Relaxed structures: Ta3MoAs4P4

In Ta3MoAs4P4, one Ta atom in 9 (next to 5 As, 3 P and 3 Ta) was replaced by Nb, W or Pb. All runs used one cell of 36 atoms, in which the atoms and the lattice relaxed.

Ta3MoAs4P4 (Cm), relaxed in HSE06:
{"group": "Cm", "cell": {"a": 9.036, "b": 3.336, "c": 13.232, "beta": 97.04}, "sites": [["As", "2a", 0.1235, 0.5, 0.7726], ["As", "2a", 0.1517, 0, 0.55], ["As", "2a", 0.3522, 0.5, 0.4416], ["As", "2a", 0.3804, 0.5, 0.7408], ["Mo", "2a", 0.0605, 0, 0.9091], ["P", "2a", 0.129, 0, 0.2588], ["P", "2a", 0.144, 0.5, 0.0516], ["P", "2a", 0.3519, 0, 0.9527], ["P", "2a", 0.3663, 0, 0.2327], ["Ta", "2a", 0.0592, 0.5, 0.3916], ["Ta", "2a", 0.4366, 0.5, 0.1001], ["Ta", "2a", 0.4447, 0, 0.5984]]}

Nb substituting for Ta (next to 5 As, 3 P and 3 Ta) in Ta3MoAs4P4 (Cm), 1 in 9, relaxed in r2SCAN:
36
Lattice="-4.5345 -5.0429 0.0064 4.5345 -5.0429 -0.0064 -1.5857 0 13.2033" pbc="T T T"
P 1.215 -8.406 0.677
P 1.216 -5.043 0.679
P 1.215 -1.68 0.677
Ta -0.734 -6.724 1.327
Ta 3.8 -5.043 1.323
Ta -0.734 -3.362 1.327
P -1.582 -8.403 3.073
P -1.582 -5.043 3.068
P -1.582 -1.682 3.073
P 0.759 -6.732 3.418
P -3.775 -5.043 3.428
P 0.759 -3.354 3.418
Ta -0.084 -8.404 5.166
Nb -0.086 -5.043 5.17
Ta -0.084 -1.682 5.166
As -2.039 -6.724 5.841
As 2.499 -5.043 5.832
As -2.039 -3.362 5.841
As 0.498 -6.723 7.251
As -4.038 -5.043 7.256
As 0.498 -3.363 7.251
Ta -1.453 -8.405 7.899
Ta -1.454 -5.043 7.901
Ta -1.453 -1.68 7.899
As -2.253 -6.725 9.772
As 2.281 -5.043 9.765
As -2.253 -3.361 9.772
As -0.104 -8.405 10.192
As -0.105 -5.043 10.192
As -0.104 -1.681 10.192
Mo -0.892 -6.723 12.002
Mo -5.427 -5.043 12.008
Mo -0.892 -3.363 12.002
P -2.845 -8.406 12.6
P -2.845 -5.043 12.597
P -2.845 -1.68 12.6

Nb substituting for Ta (next to 5 As, 3 P and 3 Ta) in Ta3MoAs4P4 (Cm), 1 in 9, relaxed in PBEsol:
36
Lattice="-4.5143 -4.959 0.0121 4.5143 -4.959 -0.0121 -1.5952 0 13.1587" pbc="T T T"
P 1.22 -8.265 0.693
P 1.221 -4.959 0.694
P 1.22 -1.653 0.693
Ta -0.733 -6.612 1.317
Ta 3.782 -4.959 1.308
Ta -0.733 -3.306 1.317
P -1.566 -8.263 3.076
P -1.562 -4.959 3.074
P -1.566 -1.655 3.076
P 0.741 -6.617 3.399
P -3.77 -4.959 3.414
P 0.741 -3.301 3.399
Ta -0.089 -8.265 5.155
Nb -0.09 -4.959 5.159
Ta -0.089 -1.654 5.155
As -2.043 -6.61 5.803
As 2.472 -4.959 5.79
As -2.043 -3.308 5.803
As 0.498 -6.61 7.236
As -4.018 -4.959 7.248
As 0.498 -3.308 7.236
Ta -1.455 -8.265 7.871
Ta -1.455 -4.959 7.872
Ta -1.455 -1.653 7.871
As -2.26 -6.612 9.745
As 2.255 -4.959 9.732
As -2.26 -3.306 9.745
As -0.125 -8.264 10.156
As -0.124 -4.959 10.155
As -0.125 -1.654 10.156
Mo -0.905 -6.61 11.963
Mo -5.42 -4.959 11.975
Mo -0.905 -3.308 11.963
P -2.857 -8.266 12.537
P -2.858 -4.959 12.536
P -2.857 -1.652 12.537

Nb substituting for Ta (next to 5 As, 3 P and 3 Ta) in Ta3MoAs4P4 (Cm), 1 in 9, relaxed in HSE06:
36
Lattice="-4.519 -4.9999 0.0105 4.519 -4.9999 -0.0105 -1.5923 0 13.1417" pbc="T T T"
P 1.221 -8.333 0.674
P 1.222 -5 0.675
P 1.221 -1.667 0.674
Ta -0.731 -6.666 1.316
Ta 3.787 -5 1.308
Ta -0.731 -3.334 1.316
P -1.581 -8.332 3.061
P -1.576 -5 3.061
P -1.581 -1.668 3.061
P 0.752 -6.67 3.398
P -3.763 -5 3.41
P 0.752 -3.33 3.398
Ta -0.089 -8.332 5.144
Ta -0.089 -1.668 5.144
Nb -0.092 -5 5.15
As -2.04 -6.664 5.806
As 2.478 -5 5.795
As -2.04 -3.336 5.806
As 0.495 -6.664 7.224
As -4.026 -5 7.236
As 0.495 -3.336 7.224
Ta -1.454 -8.333 7.867
Ta -1.453 -5 7.868
Ta -1.454 -1.667 7.867
As -2.261 -6.666 9.738
As 2.259 -5 9.728
As -2.261 -3.334 9.738
As -0.112 -5 10.15
As -0.114 -8.332 10.151
As -0.114 -1.668 10.151
Mo -0.9 -6.664 11.946
Mo -0.9 -3.336 11.946
Mo -5.419 -5 11.956
P -2.854 -8.334 12.522
P -2.855 -5 12.521
P -2.854 -1.666 12.522

W substituting for Ta (next to 5 As, 3 P and 3 Ta) in Ta3MoAs4P4 (Cm), 1 in 9, relaxed in r2SCAN:
36
Lattice="-4.5177 -5.04 0.0058 4.5177 -5.04 -0.0058 -1.5782 0 13.1822" pbc="T T T"
P 1.213 -8.398 0.688
P 1.216 -5.04 0.673
P 1.213 -1.682 0.688
Ta -0.732 -6.72 1.336
Ta 3.794 -5.04 1.334
Ta -0.732 -3.36 1.336
P -1.587 -8.406 3.076
P -1.531 -5.04 3.099
P -1.587 -1.674 3.076
P 0.735 -6.692 3.439
P -3.741 -5.04 3.439
P 0.735 -3.388 3.439
Ta -0.081 -8.393 5.149
Ta -0.081 -1.687 5.149
W -0.089 -5.04 5.164
As -2.021 -6.706 5.81
As 2.475 -5.04 5.818
As -2.021 -3.374 5.81
As 0.507 -6.701 7.214
As -4.023 -5.04 7.239
As 0.507 -3.379 7.214
Ta -1.446 -8.397 7.874
Ta -1.437 -5.04 7.874
Ta -1.446 -1.683 7.874
As -2.244 -6.718 9.748
As 2.279 -5.04 9.743
As -2.244 -3.362 9.748
As -0.11 -8.399 10.167
As -0.109 -5.04 10.174
As -0.11 -1.681 10.167
Mo -0.895 -6.715 11.985
Mo -5.411 -5.04 11.996
Mo -0.895 -3.365 11.985
P -2.833 -8.403 12.582
P -2.84 -5.04 12.592
P -2.833 -1.677 12.582

W substituting for Ta (next to 5 As, 3 P and 3 Ta) in Ta3MoAs4P4 (Cm), 1 in 9, relaxed in PBEsol:
36
Lattice="-4.4986 -4.9417 0.0108 4.4986 -4.9417 -0.0108 -1.5864 0 13.1745" pbc="T T T"
P 1.216 -8.236 0.703
P 1.219 -4.942 0.689
P 1.216 -1.647 0.703
Ta -0.731 -6.587 1.331
Ta 3.778 -4.942 1.324
Ta -0.731 -3.296 1.331
P -1.566 -8.242 3.09
P -1.518 -4.942 3.11
P -1.566 -1.641 3.09
P 0.718 -6.562 3.425
P -3.745 -4.942 3.43
P 0.718 -3.321 3.425
Ta -0.087 -8.23 5.153
W -0.092 -4.942 5.157
Ta -0.087 -1.653 5.153
As -2.025 -6.575 5.79
As 2.451 -4.942 5.795
As -2.025 -3.309 5.79
As 0.512 -6.572 7.223
As -3.997 -4.942 7.25
As 0.512 -3.311 7.223
Ta -1.443 -8.235 7.873
Ta -1.432 -4.942 7.87
Ta -1.443 -1.648 7.873
As -2.249 -6.585 9.748
As 2.253 -4.942 9.737
As -2.249 -3.298 9.748
As -0.129 -8.235 10.163
As -0.126 -4.942 10.168
As -0.129 -1.648 10.163
Mo -0.913 -6.585 11.977
Mo -5.411 -4.942 11.991
Mo -0.913 -3.298 11.977
P -2.846 -8.24 12.552
P -2.855 -4.942 12.564
P -2.846 -1.643 12.552

W substituting for Ta (next to 5 As, 3 P and 3 Ta) in Ta3MoAs4P4 (Cm), 1 in 9, relaxed in HSE06:
36
Lattice="-4.5023 -4.9992 0.0091 4.5023 -4.9992 -0.0091 -1.5825 0 13.1194" pbc="T T T"
P 1.217 -8.329 0.683
P 1.221 -4.999 0.67
P 1.217 -1.669 0.683
Ta -0.73 -6.665 1.324
Ta 3.781 -4.999 1.317
Ta -0.73 -3.334 1.324
P -1.585 -8.338 3.063
P -1.529 -4.999 3.087
P -1.585 -1.66 3.063
P 0.73 -6.637 3.417
P -3.731 -4.999 3.418
P 0.73 -3.361 3.417
Ta -0.084 -8.325 5.128
W -0.092 -4.999 5.145
Ta -0.084 -1.674 5.128
As -2.021 -6.649 5.774
As 2.457 -4.999 5.781
As -2.021 -3.35 5.774
As 0.506 -6.645 7.187
As -4.009 -4.999 7.22
As 0.506 -3.354 7.187
Ta -1.446 -8.329 7.839
Ta -1.437 -4.999 7.843
Ta -1.446 -1.67 7.839
As -2.25 -6.663 9.713
As 2.258 -4.999 9.707
As -2.25 -3.336 9.713
As -0.119 -8.329 10.127
As -0.114 -4.999 10.129
As -0.119 -1.669 10.127
Mo -0.901 -6.658 11.927
Mo -5.399 -4.999 11.942
Mo -0.901 -3.34 11.927
P -2.839 -8.334 12.503
P -2.847 -4.999 12.515
P -2.839 -1.664 12.503

Pb substituting for Ta (next to 5 As, 3 P and 3 Ta) in Ta3MoAs4P4 (Cm), 1 in 9, relaxed in r2SCAN:
36
Lattice="-4.5324 -5.0977 -0.0068 4.5324 -5.0977 0.0068 -1.5469 0 13.3796" pbc="T T T"
P 1.221 -8.504 0.645
P 1.221 -1.691 0.645
P 1.209 -5.098 0.675
Ta -0.722 -6.803 1.317
Ta 3.777 -5.098 1.301
Ta -0.722 -3.392 1.317
P -1.765 -5.098 2.856
P -1.55 -8.514 3.101
P -1.55 -1.682 3.101
P 0.833 -7.112 3.329
P 0.833 -3.083 3.329
P -3.878 -5.098 3.399
Pb 0.02 -5.098 4.945
Ta -0.082 -8.563 5.271
Ta -0.082 -1.632 5.271
As -2.058 -6.923 6.029
As -2.058 -3.272 6.029
As 2.552 -5.098 6.096
As -3.999 -5.098 7.357
As 0.523 -6.908 7.53
As 0.523 -3.288 7.53
Ta -1.379 -5.098 7.969
Ta -1.424 -8.527 8.102
Ta -1.424 -1.668 8.102
As -2.211 -6.769 9.915
As -2.211 -3.426 9.915
As 2.305 -5.098 9.973
As -0.079 -5.098 10.324
As -0.066 -8.506 10.368
As -0.066 -1.69 10.368
Mo -0.866 -6.78 12.16
Mo -5.392 -5.098 12.16
Mo -0.866 -3.415 12.16
P -2.802 -8.485 12.75
P -2.804 -5.098 12.739
P -2.802 -1.71 12.75

Pb substituting for Ta (next to 5 As, 3 P and 3 Ta) in Ta3MoAs4P4 (Cm), 1 in 9, relaxed in PBEsol:
36
Lattice="-4.5195 -5.0003 0.002 4.5195 -5.0003 -0.002 -1.5684 0 13.3411" pbc="T T T"
P 1.238 -8.343 0.654
P 1.225 -5 0.685
P 1.238 -1.658 0.654
Ta -0.71 -6.676 1.316
Ta 3.772 -5 1.284
Ta -0.71 -3.325 1.316
P -1.765 -5 2.845
P -1.532 -8.354 3.103
P -1.532 -1.646 3.103
P 0.828 -7.005 3.3
P 0.828 -2.996 3.3
P -3.888 -5 3.395
Pb 0.003 -5 4.928
Ta -0.095 -8.398 5.26
Ta -0.095 -1.602 5.26
As -2.079 -6.786 6.003
As -2.079 -3.215 6.003
As 2.516 -5 6.063
As -3.996 -5 7.361
As 0.516 -6.762 7.517
As 0.516 -3.238 7.517
Ta -1.4 -5 7.958
Ta -1.439 -8.361 8.076
Ta -1.439 -1.64 8.076
As -2.23 -6.64 9.895
As 2.276 -5 9.942
As -2.23 -3.361 9.895
As -0.093 -8.34 10.335
As -0.101 -5 10.296
As -0.093 -1.66 10.335
Mo -0.892 -6.647 12.126
Mo -5.406 -5 12.131
Mo -0.892 -3.353 12.126
P -2.827 -8.324 12.695
P -2.834 -5 12.692
P -2.827 -1.677 12.695

Pb substituting for Ta (next to 5 As, 3 P and 3 Ta) in Ta3MoAs4P4 (Cm), 1 in 9, relaxed in HSE06:
36
Lattice="-4.5179 -5.0466 -0.0059 4.5179 -5.0466 0.0059 -1.5447 0 13.3256" pbc="T T T"
P 1.224 -8.419 0.648
P 1.224 -1.675 0.648
P 1.213 -5.047 0.671
Ta -0.721 -6.735 1.31
Ta 3.765 -5.047 1.284
Ta -0.721 -3.359 1.31
P -1.76 -5.047 2.86
P -1.545 -8.437 3.095
P -1.545 -1.656 3.095
P 0.831 -7.045 3.308
P 0.831 -3.049 3.308
P -3.872 -5.047 3.372
Pb 0.024 -5.047 4.922
Ta -0.084 -8.477 5.253
Ta -0.084 -1.616 5.253
As -2.053 -6.848 6
As -2.053 -3.245 6
As 2.529 -5.047 6.072
As -3.982 -5.047 7.341
As 0.524 -6.838 7.5
As 0.524 -3.255 7.5
Ta -1.378 -5.047 7.939
Ta -1.422 -8.443 8.075
Ta -1.422 -1.65 8.075
As -2.211 -6.703 9.888
As 2.289 -5.047 9.947
As -2.211 -3.39 9.888
As -0.066 -8.421 10.328
As -0.081 -5.047 10.286
As -0.066 -1.672 10.328
Mo -0.865 -6.714 12.111
Mo -5.373 -5.047 12.109
Mo -0.865 -3.379 12.111
P -2.8 -8.396 12.677
P -2.805 -5.047 12.671
P -2.8 -1.697 12.677
